Crystal record: Fe5Ni (P-3m1)

The starting structure is that of Fe (Fm-3m), with 1/6 of the Fe replaced by Ni in one ordered arrangement.

How was it computed?
Structure relaxed by PBE in the program VASP. Also run on that structure: revTPSS (VASP). Relaxed separately: the machine-learned potential MACE-MPA-0.

Computing times, on virtual CPUs of a shared server
Method | k-points | One run
PBE (VASP) | 17×17×3 | 1.7 min on 4 CPUs
revTPSS (VASP) | 17×17×3 | 22 min on 6 CPUs
MACE-MPA-0 | n/a | under 1 s on 1 CPU
One run is the wall time to compute the 6-atom cell from scratch, at fixed geometry with those k-points, plus any analysis of its bands, orbitals and charges, which differs between methods.

A machine-learned potential finds that this structure, once disturbed, distorts and gains at least 72 meV per atom. The density of states is a broadened average over interpolated bands, and can be 20% or more from the value at the Fermi level itself. Bulk Fe5Ni was computed with parallel spins. At its relaxed geometry under PBE, the lower of two antiparallel starts ends within 15 meV per magnetic atom, so the true order is left open.

Where are the atoms?
Trigonal, P-3m1 (No. 164), with a = 2.530 Å, c = 12.727 Å
Fe 2d (1/3, 2/3, 0.1614), 2d (2/3, 1/3, 0.3306), 1b (0, 0, 1/2)
Ni 1a (0, 0, 0)

What is known of its stability?
At 0 K, MACE-MPA-0 finds almost no stiffness against one strain. In PBE it is unstable against its elements.

What does the calculation predict?
Property | Method and value
Formation energy (eV/atom) | PBE gives 0.102, MACE-MPA-0 gives 0.092
Spin moment per atom (μB) | PBE gives 2.24, revTPSS gives 2.32
Volume per atom (Å³) | PBE gives 11.76, MACE-MPA-0 gives 11.76
Density of states at E_F (states/eV per atom) | PBE gives 1.05, revTPSS gives 0.96

It has no band gap in PBE, and the states at the Fermi level are mainly Fe d.